Relaxed structures: Hf5TiC6

In Hf5TiC6, one Hf atom in 20 (site 3 of 3) was replaced by Y or Zr. All runs used one cell of 48 atoms, in which the atoms and the lattice relaxed.

Hf5TiC6 (P4/mmm), relaxed in vdW-DF2 (VASP):
{"group": "P4/mmm", "cell": {"a": 3.316, "c": 14.021}, "sites": [["C", "1b", 0, 0, 0.5], ["C", "1c", 0.5, 0.5, 0], ["C", "2g", 0, 0, 0.1687], ["C", "2h", 0.5, 0.5, 0.3394], ["Hf", "1a", 0, 0, 0], ["Hf", "2g", 0, 0, 0.3388], ["Hf", "2h", 0.5, 0.5, 0.1692], ["Ti", "1d", 0.5, 0.5, 0.5]]}

Y substituting for Hf (site 3 of 3) in Hf5TiC6 (P4/mmm), 1 in 20, relaxed in r2SCAN (our DFT code):
{"group": "I4mm", "cell": {"a": 6.532, "c": 27.617}, "sites": [["C", "2a", 0, 0, 0.0813], ["C", "2a", 0, 0, 0.2527], ["C", "2a", 0, 0, 0.4157], ["C", "2a", 0, 0, 0.5836], ["C", "2a", 0, 0, 0.7506], ["C", "2a", 0, 0, 0.9155], ["C", "4b", 0, 0.5, 0.0841], ["C", "4b", 0, 0.5, 0.2503], ["C", "4b", 0, 0.5, 0.4157], ["C", "8c", 0.2431, 0.2431, 0.6699], ["C", "8c", 0.2497, 0.2497, 0.4996], ["C", "8c", 0.2498, 0.2498, 0.8307], ["Hf", "2a", 0, 0, 0.3317], ["Hf", "2a", 0, 0, 0.4999], ["Hf", "2a", 0, 0, 0.6695], ["Hf", "2a", 0, 0, 0.8309], ["Hf", "2a", 0, 0, 0.9994], ["Hf", "4b", 0, 0.5, 0.1693], ["Hf", "4b", 0, 0.5, 0.331], ["Hf", "4b", 0, 0.5, 0.4997], ["Hf", "8c", 0.2494, 0.2494, 0.584], ["Hf", "8c", 0.2499, 0.2499, 0.9154], ["Ti", "8c", 0.2493, 0.2493, 0.7505], ["Y", "2a", 0, 0, 0.1689]]}

Y substituting for Hf (site 3 of 3) in Hf5TiC6 (P4/mmm), 1 in 20, relaxed in PBEsol (our DFT code):
{"group": "I4mm", "cell": {"a": 6.483, "c": 27.407}, "sites": [["C", "2a", 0, 0, 0.0816], ["C", "2a", 0, 0, 0.2525], ["C", "2a", 0, 0, 0.4157], ["C", "2a", 0, 0, 0.5838], ["C", "2a", 0, 0, 0.7505], ["C", "2a", 0, 0, 0.9155], ["C", "4b", 0, 0.5, 0.0841], ["C", "4b", 0, 0.5, 0.2503], ["C", "4b", 0, 0.5, 0.4156], ["C", "8c", 0.2434, 0.2434, 0.6698], ["C", "8c", 0.2498, 0.2498, 0.4996], ["C", "8c", 0.2498, 0.2498, 0.8306], ["Hf", "2a", 0, 0, 0.3318], ["Hf", "2a", 0, 0, 0.4999], ["Hf", "2a", 0, 0, 0.6693], ["Hf", "2a", 0, 0, 0.831], ["Hf", "2a", 0, 0, 0.9993], ["Hf", "4b", 0, 0.5, 0.1692], ["Hf", "4b", 0, 0.5, 0.3311], ["Hf", "4b", 0, 0.5, 0.4997], ["Hf", "8c", 0.2495, 0.2495, 0.584], ["Hf", "8c", 0.2499, 0.2499, 0.9154], ["Ti", "8c", 0.2492, 0.2492, 0.7505], ["Y", "2a", 0, 0, 0.1688]]}

Y substituting for Hf (site 3 of 3) in Hf5TiC6 (P4/mmm), 1 in 20, relaxed in vdW-DF2 (VASP):
{"group": "I4mm", "cell": {"a": 6.654, "c": 28.137}, "sites": [["C", "2a", 0, 0, 0.0814], ["C", "2a", 0, 0, 0.2528], ["C", "2a", 0, 0, 0.4158], ["C", "2a", 0, 0, 0.5836], ["C", "2a", 0, 0, 0.7506], ["C", "2a", 0, 0, 0.9155], ["C", "4b", 0, 0.5, 0.084], ["C", "4b", 0, 0.5, 0.2503], ["C", "4b", 0, 0.5, 0.4157], ["C", "8c", 0.2431, 0.2431, 0.6698], ["C", "8c", 0.2497, 0.2497, 0.4996], ["C", "8c", 0.2497, 0.2497, 0.8307], ["Hf", "2a", 0, 0, 0.3316], ["Hf", "2a", 0, 0, 0.4999], ["Hf", "2a", 0, 0, 0.6696], ["Hf", "2a", 0, 0, 0.8307], ["Hf", "2a", 0, 0, 0.9994], ["Hf", "4b", 0, 0.5, 0.1695], ["Hf", "4b", 0, 0.5, 0.3308], ["Hf", "4b", 0, 0.5, 0.4997], ["Hf", "8c", 0.2494, 0.2494, 0.584], ["Hf", "8c", 0.2499, 0.2499, 0.9154], ["Ti", "8c", 0.2494, 0.2494, 0.7505], ["Y", "2a", 0, 0, 0.169]]}

Zr substituting for Hf (site 3 of 3) in Hf5TiC6 (P4/mmm), 1 in 20, relaxed in r2SCAN (our DFT code):
{"group": "I4mm", "cell": {"a": 6.513, "c": 27.544}, "sites": [["C", "2a", 0, 0, 0.0838], ["C", "2a", 0, 0, 0.2505], ["C", "2a", 0, 0, 0.4156], ["C", "2a", 0, 0, 0.5843], ["C", "2a", 0, 0, 0.7501], ["C", "2a", 0, 0, 0.9156], ["C", "4b", 0, 0.5, 0.0843], ["C", "4b", 0, 0.5, 0.2501], ["C", "4b", 0, 0.5, 0.4156], ["C", "8c", 0.2487, 0.2487, 0.6697], ["C", "8c", 0.25, 0.25, 0.4999], ["C", "8c", 0.25, 0.25, 0.8303], ["Hf", "2a", 0, 0, 0.331], ["Hf", "2a", 0, 0, 0.5], ["Hf", "2a", 0, 0, 0.6693], ["Hf", "2a", 0, 0, 0.8308], ["Hf", "2a", 0, 0, 0.9998], ["Hf", "4b", 0, 0.5, 0.1693], ["Hf", "4b", 0, 0.5, 0.3308], ["Hf", "4b", 0, 0.5, 0.4999], ["Hf", "8c", 0.2499, 0.2499, 0.5845], ["Hf", "8c", 0.25, 0.25, 0.9154], ["Ti", "8c", 0.2497, 0.2497, 0.7502], ["Zr", "2a", 0, 0, 0.1693]]}

Zr substituting for Hf (site 3 of 3) in Hf5TiC6 (P4/mmm), 1 in 20, relaxed in PBEsol (our DFT code):
{"group": "I4mm", "cell": {"a": 6.465, "c": 27.337}, "sites": [["C", "2a", 0, 0, 0.0838], ["C", "2a", 0, 0, 0.2504], ["C", "2a", 0, 0, 0.4156], ["C", "2a", 0, 0, 0.5843], ["C", "2a", 0, 0, 0.7501], ["C", "2a", 0, 0, 0.9156], ["C", "4b", 0, 0.5, 0.0843], ["C", "4b", 0, 0.5, 0.2501], ["C", "4b", 0, 0.5, 0.4156], ["C", "8c", 0.2488, 0.2488, 0.6697], ["C", "8c", 0.25, 0.25, 0.4999], ["C", "8c", 0.25, 0.25, 0.8303], ["Hf", "2a", 0, 0, 0.3311], ["Hf", "2a", 0, 0, 0.5], ["Hf", "2a", 0, 0, 0.6691], ["Hf", "2a", 0, 0, 0.8309], ["Hf", "2a", 0, 0, 0.9998], ["Hf", "4b", 0, 0.5, 0.1691], ["Hf", "4b", 0, 0.5, 0.3309], ["Hf", "4b", 0, 0.5, 0.4999], ["Hf", "8c", 0.2499, 0.2499, 0.5845], ["Hf", "8c", 0.25, 0.25, 0.9154], ["Ti", "8c", 0.2498, 0.2498, 0.7501], ["Zr", "2a", 0, 0, 0.1692]]}

Zr substituting for Hf (site 3 of 3) in Hf5TiC6 (P4/mmm), 1 in 20, relaxed in vdW-DF2 (VASP):
{"group": "I4mm", "cell": {"a": 6.635, "c": 28.058}, "sites": [["C", "2a", 0, 0, 0.0838], ["C", "2a", 0, 0, 0.2505], ["C", "2a", 0, 0, 0.4156], ["C", "2a", 0, 0, 0.5842], ["C", "2a", 0, 0, 0.7501], ["C", "2a", 0, 0, 0.9156], ["C", "4b", 0, 0.5, 0.0843], ["C", "4b", 0, 0.5, 0.2501], ["C", "4b", 0, 0.5, 0.4156], ["C", "8c", 0.2487, 0.2487, 0.6697], ["C", "8c", 0.25, 0.25, 0.4999], ["C", "8c", 0.25, 0.25, 0.8304], ["Hf", "2a", 0, 0, 0.3308], ["Hf", "2a", 0, 0, 0.5], ["Hf", "2a", 0, 0, 0.6694], ["Hf", "2a", 0, 0, 0.8306], ["Hf", "2a", 0, 0, 0.9999], ["Hf", "4b", 0, 0.5, 0.1694], ["Hf", "4b", 0, 0.5, 0.3306], ["Hf", "4b", 0, 0.5, 0.4999], ["Hf", "8c", 0.2499, 0.2499, 0.5845], ["Hf", "8c", 0.25, 0.25, 0.9154], ["Ti", "8c", 0.2497, 0.2497, 0.7501], ["Zr", "2a", 0, 0, 0.1694]]}
